Cubic TiMn3Co4 from first principles

This crystal was derived from TiCo (Pm-3m) by replacing 75% of the Ti by Mn in an ordered pattern.

Method
VASP relaxed the cell in r2SCAN, with PBE PAW potentials (Ti_sv, Mn_pv, Co), a 500 eV cutoff, Gaussian smearing of 0.1 eV. A copy was also relaxed with PBEsol (Quantum ESPRESSO) and the machine-learned potential PET-OMat-S.

Computing times, on virtual CPUs of a shared Intel Xeon server
Method | k-points | One run
r2SCAN (VASP) | 9×9×9 | not given
r2SCAN (GPAW) | 9×9×9 | 6.2 min on 8 CPUs
PBEsol (Quantum ESPRESSO) | 9×9×9 | not given
RPA@PBEsol (VASP) | n/a | not given
PET-OMat-S | n/a | under 1 s on 1 CPU
PBEsol+DMFT (w2dynamics) | 14×14×14 | not given
One run is the wall time to compute the 8-atom cell from scratch, at fixed geometry with those k-points, plus any analysis of its bands, orbitals and charges, which differs between methods. The RPA's time for a cell covers about twenty starts of its program, on the primitive cell and several k-meshes, which count as one run. DMFT's k-points and times are for primitive cells, which can have fewer atoms, and one run covers its bands and all the iterations of its loop.

r2SCAN tends to overstate a metal's moments. The formation energy's elemental references include antiferromagnetic fcc Mn. The density of states is a broadened average over interpolated bands, and can be 20% or more from the value at the Fermi level itself. The spins were started parallel, and another order may lie lower.

Properties
Formation energy (eV/atom): PBEsol gives −0.123, PET-OMat-S gives −0.206
Spin moment per atom (μB): PBEsol gives 1.62
Volume per atom (Å³): PBEsol gives 11.49, PET-OMat-S gives 12.03
Bulk modulus (GPa): PET-OMat-S gives 175
Density of states within 0.4 eV of E_F (states/eV per atom): PBEsol gives 0.64

Dynamical mean-field theory (PBEsol+DMFT in w2dynamics; U = 7.3 eV and J = 0.88 eV on Co d; U = 6 eV and J = 0.76 eV on Mn d; U = 3.7 eV and J = 0.57 eV on Ti d) describes the paramagnet at 600 K. Such results depend on U and J. The paramagnet is a bad metal, in which d electrons of Mn scatter too strongly to form quasiparticles, so it has no mass enhancement. It has unscreened d moments of up to 3.3 μB.

Stability
At 0 K, PET-OMat-S finds no imaginary vibration in a supercell of 64 atoms. Its r2SCAN energy of mixing from TiCo and MnCo in the Pm-3m structure is −89 meV/atom. The RPA's numerical error is about 5 meV per atom in a crystal with a clear gap and 15 in one without (40 in a magnetic metal), or at times three times that, so it doesn't resolve smaller differences. Its formation energies count from magnetic elements whose own energies can be 0.1 to 0.2 eV per atom off. In RPA@PBEsol (VASP), at the r2SCAN geometry and so with some strain energy, this crystal's formation energy from the elements is −0.209 eV/atom, and its energy of mixing from TiCo and MnCo in the Pm-3m structure is −80.2 meV/atom.

Structure
The crystal is cubic (Im-3m). Its primitive cell in POSCAR format:
TiMn3Co4
1.0
2.8854 2.8854 2.8854
-2.8854 2.8854 -2.8854
-2.8854 2.8854 2.8854
Mn Ti Co
3 1 4
Direct
0 0 0
0 0.5 0.5
0.5 0 0.5
0.5 0.5 0
0.5 0 0
0.5 0.5 0.5
0 0 0.5
0 0.5 0